Relaxed structures: Mg2Cd5Te7

In Mg2Cd5Te7, a fraction x of the Mg atoms was replaced by Zn. Every composition used one cell of 14 atoms with 2 of these sites, and the atoms and the lattice relaxed.

Mg2Cd5Te7 (Imm2), relaxed in r2SCAN (our DFT code):
{"group": "Imm2", "cell": {"a": 4.627, "b": 32.323, "c": 6.519}, "sites": [["Cd", "2a", 0, 0, 0.9987], ["Cd", "4d", 0, 0.2857, 0.9994], ["Cd", "4d", 0, 0.428, 0.0001], ["Mg", "4d", 0, 0.1429, 0.0019], ["Te", "2b", 0, 0.5, 0.7512], ["Te", "4d", 0, 0.0724, 0.7527], ["Te", "4d", 0, 0.2134, 0.7526], ["Te", "4d", 0, 0.3569, 0.7433]]}

Mg2Cd5Te7 (Imm2), relaxed in vdW-DF2 (SIESTA):
{"group": "Imm2", "cell": {"a": 4.754, "b": 33.207, "c": 6.695}, "sites": [["Cd", "2b", 0, 0.5, 0.9996], ["Cd", "4d", 0, 0.0728, 0.0001], ["Cd", "4d", 0, 0.2141, 0.0003], ["Mg", "4d", 0, 0.3573, 0.9989], ["Te", "2a", 0, 0, 0.2459], ["Te", "4d", 0, 0.1434, 0.2621], ["Te", "4d", 0, 0.2872, 0.245], ["Te", "4d", 0, 0.4272, 0.2457]]}

MgZnCd5Te7 (Cm), relaxed in r2SCAN (our DFT code):
{"group": "Cm", "cell": {"a": 32.751, "b": 4.581, "c": 6.475, "beta": 101.4}, "sites": [["Cd", "2a", 0.0022, 0, 0.0022], ["Cd", "2a", 0.0748, 0.5, 0.5769], ["Cd", "2a", 0.2115, 0.5, 0.7144], ["Cd", "2a", 0.2836, 0, 0.2829], ["Cd", "2a", 0.428, 0, 0.4265], ["Mg", "2a", 0.357, 0.5, 0.8536], ["Te", "2a", 0.0011, 0.5, 0.7445], ["Te", "2a", 0.0758, 0, 0.3189], ["Te", "2a", 0.1431, 0.5, 0.9241], ["Te", "2a", 0.2101, 0, 0.4534], ["Te", "2a", 0.2855, 0.5, 0.0277], ["Te", "2a", 0.356, 0, 0.6079], ["Te", "2a", 0.4285, 0.5, 0.1705], ["Zn", "2a", 0.143, 0, 0.1466]]}

MgZnCd5Te7 (Cm), relaxed in vdW-DF2 (SIESTA):
{"group": "Cm", "cell": {"a": 33.718, "b": 4.72, "c": 6.664, "beta": 101.37}, "sites": [["Cd", "2a", 0.0016, 0, 0.0004], ["Cd", "2a", 0.0747, 0.5, 0.5764], ["Cd", "2a", 0.2123, 0.5, 0.7151], ["Cd", "2a", 0.2843, 0, 0.2844], ["Cd", "2a", 0.427, 0, 0.4258], ["Mg", "2a", 0.3573, 0.5, 0.8549], ["Te", "2a", 0.0006, 0.5, 0.7423], ["Te", "2a", 0.0755, 0, 0.317], ["Te", "2a", 0.1433, 0.5, 0.9228], ["Te", "2a", 0.2103, 0, 0.4526], ["Te", "2a", 0.2865, 0.5, 0.0286], ["Te", "2a", 0.3559, 0, 0.6147], ["Te", "2a", 0.4278, 0.5, 0.1697], ["Zn", "2a", 0.1429, 0, 0.1453]]}

Zn2Cd5Te7 (Imm2), relaxed in r2SCAN (our DFT code):
{"group": "Imm2", "cell": {"a": 4.537, "b": 31.829, "c": 6.441}, "sites": [["Cd", "2a", 0, 0, 0.0012], ["Cd", "4d", 0, 0.2863, 0.9981], ["Cd", "4d", 0, 0.4252, 0.9997], ["Te", "2b", 0, 0.5, 0.762], ["Te", "4d", 0, 0.075, 0.7621], ["Te", "4d", 0, 0.2111, 0.7611], ["Te", "4d", 0, 0.356, 0.7235], ["Zn", "4d", 0, 0.1431, 0.9989]]}
